Relaxed structures: CoPt2Pd2

Hydrostatic pressure was applied to CoPt2Pd2. The atoms and the lattice relaxed at each pressure.

CoPt2Pd2 (I4/mmm), at 5 GPa, spin-polarized, relaxed in PBEsol (VASP):
{"group": "I4/mmm", "cell": {"a": 2.688, "c": 18.97}, "sites": [["Co", "2a", 0, 0, 0], ["Pd", "4e", 0, 0, 0.1978], ["Pt", "4e", 0, 0, 0.408]]}

CoPt2Pd2 (I4/mmm), at 10 GPa, spin-polarized, relaxed in PBEsol (VASP):
{"group": "I4/mmm", "cell": {"a": 2.673, "c": 18.831}, "sites": [["Co", "2a", 0, 0, 0], ["Pd", "4e", 0, 0, 0.1979], ["Pt", "4e", 0, 0, 0.4079]]}

CoPt2Pd2 (I4/mmm), at 15 GPa, spin-polarized, relaxed in PBEsol (VASP):
{"group": "I4/mmm", "cell": {"a": 2.66, "c": 18.703}, "sites": [["Co", "2a", 0, 0, 0], ["Pd", "4e", 0, 0, 0.198], ["Pt", "4e", 0, 0, 0.4078]]}
